Relaxed structures: C8H18N2O4

In C8H18N2O4, every O atom was replaced by S, Se or Te. Each began in the structure of C8H18N2O4, and the atoms and the lattice relaxed within its symmetry.

C8H18N2O4 (C2/m), relaxed in r2SCAN+D3(BJ)-ATM:
{"group": "C2/m", "cell": {"a": 13.354, "b": 6.883, "c": 5.732, "beta": 102.23}, "sites": [["C", "4i", 0.1695, 0, 0.0441], ["C", "4i", 0.2485, 0.5, 0.1022], ["C", "8j", 0.0467, 0.3219, 0.4451], ["H", "4i", 0.093, 0, 0.9309], ["H", "4i", 0.1336, 0.5, 0.7066], ["H", "4i", 0.1737, 0.5, 0.4384], ["H", "8j", 0.0251, 0.3213, 0.2504], ["H", "8j", 0.0954, 0.1968, 0.5064], ["H", "8j", 0.1786, 0.1278, 0.159], ["N", "4i", 0.1082, 0.5, 0.5171], ["O", "4i", 0.1559, 0.5, 0.9925], ["O", "4i", 0.2242, 0, 0.6729]]}

C8H18N2S4 (C2/m), relaxed in r2SCAN+D3(BJ):
{"group": "C2/m", "cell": {"a": 14.458, "b": 7.146, "c": 6.66, "beta": 94.78}, "sites": [["C", "4i", 0.1905, 0, 0.1139], ["C", "4i", 0.244, 0.5, 0.0499], ["C", "8j", 0.045, 0.3277, 0.45], ["H", "4i", 0.1176, 0.5, 0.6611], ["H", "4i", 0.1184, 0, 0.0528], ["H", "4i", 0.1611, 0.5, 0.4304], ["H", "8j", 0.0335, 0.3238, 0.2861], ["H", "8j", 0.0872, 0.2084, 0.503], ["H", "8j", 0.2041, 0.1235, 0.2088], ["N", "4i", 0.0989, 0.5, 0.504], ["S", "4i", 0.1291, 0.5, 0.9824], ["S", "4i", 0.2118, 0, 0.7073]]}

C8H18N2S4 (C2/m), relaxed in rVV10:
{"group": "C2/m", "cell": {"a": 14.432, "b": 7.135, "c": 6.72, "beta": 94.71}, "sites": [["C", "4i", 0.1889, 0, 0.1138], ["C", "4i", 0.2451, 0.5, 0.05], ["C", "8j", 0.0458, 0.3253, 0.4516], ["H", "4i", 0.1162, 0, 0.0529], ["H", "4i", 0.1183, 0.5, 0.6635], ["H", "4i", 0.163, 0.5, 0.4336], ["H", "8j", 0.0356, 0.3204, 0.288], ["H", "8j", 0.0882, 0.2056, 0.5069], ["H", "8j", 0.2023, 0.1246, 0.2085], ["N", "4i", 0.0999, 0.5, 0.5063], ["S", "4i", 0.129, 0.5, 0.984], ["S", "4i", 0.2098, 0, 0.7076]]}

C8H18N2S4 (C2/m), relaxed in r2SCAN+D3(BJ)-ATM:
{"group": "C2/m", "cell": {"a": 14.523, "b": 7.205, "c": 6.66, "beta": 94.87}, "sites": [["C", "4i", 0.1908, 0, 0.1122], ["C", "4i", 0.2438, 0.5, 0.051], ["C", "8j", 0.0447, 0.329, 0.4497], ["H", "4i", 0.1174, 0.5, 0.6608], ["H", "4i", 0.119, 0, 0.0504], ["H", "4i", 0.1604, 0.5, 0.4298], ["H", "8j", 0.033, 0.3253, 0.2858], ["H", "8j", 0.0868, 0.2107, 0.5024], ["H", "8j", 0.2041, 0.1225, 0.2072], ["N", "4i", 0.0985, 0.5, 0.5036], ["S", "4i", 0.1294, 0.5, 0.9823], ["S", "4i", 0.2125, 0, 0.7058]]}

C8H18N2Se4 (C2/m), relaxed in rVV10:
{"group": "C2/m", "cell": {"a": 14.678, "b": 7.278, "c": 7.037, "beta": 93.07}, "sites": [["C", "4i", 0.1893, 0, 0.118], ["C", "4i", 0.2463, 0.5, 0.0416], ["C", "8j", 0.0458, 0.3286, 0.4545], ["H", "4i", 0.1145, 0.5, 0.6563], ["H", "4i", 0.1177, 0, 0.0649], ["H", "4i", 0.1611, 0.5, 0.4373], ["H", "8j", 0.0383, 0.3235, 0.2984], ["H", "8j", 0.0867, 0.2115, 0.5078], ["H", "8j", 0.2024, 0.1221, 0.2081], ["N", "4i", 0.0982, 0.5, 0.5068], ["Se", "4i", 0.1219, 0.5, 0.9812], ["Se", "4i", 0.2057, 0, 0.7083]]}

C8H18N2Se4 (C2/m), relaxed in r2SCAN+D3(BJ)-ATM:
{"group": "C2/m", "cell": {"a": 14.809, "b": 7.363, "c": 6.951, "beta": 93.64}, "sites": [["C", "4i", 0.1905, 0, 0.1129], ["C", "4i", 0.2454, 0.5, 0.0452], ["C", "8j", 0.0443, 0.3326, 0.4519], ["H", "4i", 0.1141, 0.5, 0.653], ["H", "4i", 0.1201, 0, 0.0571], ["H", "4i", 0.1578, 0.5, 0.4323], ["H", "8j", 0.0344, 0.3287, 0.295], ["H", "8j", 0.0852, 0.2169, 0.5024], ["H", "8j", 0.2034, 0.1198, 0.2038], ["N", "4i", 0.0965, 0.5, 0.5031], ["Se", "4i", 0.1239, 0.5, 0.9796], ["Se", "4i", 0.209, 0, 0.7033]]}

C8H18N2Te4 (C2/m), relaxed in rVV10:
{"group": "C2/m", "cell": {"a": 17.181, "b": 7.143, "c": 7.461, "beta": 98.83}, "sites": [["C", "4i", 0.218, 0, 0.0385], ["C", "4i", 0.2266, 0.5, 0.0986], ["C", "8j", 0.0397, 0.325, 0.4672], ["H", "4i", 0.0992, 0.5, 0.6712], ["H", "4i", 0.1393, 0.5, 0.476], ["H", "4i", 0.1559, 0, 0.9761], ["H", "8j", 0.034, 0.3195, 0.3185], ["H", "8j", 0.0756, 0.206, 0.5252], ["H", "8j", 0.2288, 0.1236, 0.1276], ["N", "4i", 0.0848, 0.5, 0.527], ["Te", "4i", 0.1061, 0.5, 0.0048], ["Te", "4i", 0.2289, 0, 0.6281]]}

C8H18N2Te4 (C2/m), relaxed in r2SCAN+D3(BJ)-ATM:
{"group": "C2/m", "cell": {"a": 17.217, "b": 7.249, "c": 7.448, "beta": 99.2}, "sites": [["C", "4i", 0.2194, 0, 0.0345], ["C", "4i", 0.2254, 0.5, 0.1008], ["C", "8j", 0.0393, 0.3296, 0.4673], ["H", "4i", 0.0984, 0.5, 0.6713], ["H", "4i", 0.1381, 0.5, 0.4776], ["H", "4i", 0.1578, 0, 0.9712], ["H", "8j", 0.0331, 0.3254, 0.3192], ["H", "8j", 0.0748, 0.2124, 0.5242], ["H", "8j", 0.2303, 0.1209, 0.1233], ["N", "4i", 0.0842, 0.5, 0.5278], ["Te", "4i", 0.1067, 0.5, 0.0052], ["Te", "4i", 0.231, 0, 0.628]]}
